TiMo2NbO8 (Cmm2)

This crystal was modelled from TiV2NbO8 (Cmm2; itself made from VO2 by substitution) by replacing V by Mo.

How was it computed?
PBE: plane-wave DFT (VASP), gave the structure
PET-OMat-S: machine-learned potential, relaxed for itself
LAK: meta-GGA DFT (VASP), at the PBE geometry

Computing times, on virtual CPUs of a shared server
Method | k-points | One run
PBE (VASP) | 7×7×5 | 4 min on 1 CPU
LAK (VASP) | 7×7×5 | 4.9 min on 2 CPUs
PET-OMat-S | n/a | under 1 s on 1 CPU
One run is the wall time to compute the 12-atom cell from scratch, at fixed geometry with those k-points, plus any analysis of its bands, orbitals and charges, which differs between methods.

The density of states is a broadened average over interpolated bands, and can be 20% or more from the value at the Fermi level itself.

Where are the atoms?
The crystal is orthorhombic, Cmm2 (No. 35), with a = 6.779 Å, b = 6.889 Å, c = 5.804 Å. Its sites are O 4d (0.286, 0, 0.988), 4e (0, 0.220, 0.246), 4d (0.298, 0, 0.504), 4e (0, 0.209, 0.750); Ti 2b (0, 1/2, 0.253); Mo 2a (0, 0, 0.022), 2b (0, 1/2, 0.765); Nb 2a (0, 0, 0.483).

What does the calculation predict?
Property | Method and value
Formation energy (eV/atom) | PBE gives −2.327
Volume per atom (Å³) | PBE gives 11.29, PET-OMat-S gives 11.94
Density of states within 0.4 eV of E_F (states/eV per atom) | PBE gives 0.44, LAK gives 0.37

It has no band gap in PBE, and the states at the Fermi level are mainly Mo d. Local-orbital PBE in the program CP2K has no result, as it didn't converge within the allowed steps.

What is known of its stability?
At 0 K, PET-OMat-S finds it unstable, with imaginary vibration at the zone centre (down to 228i cm⁻¹).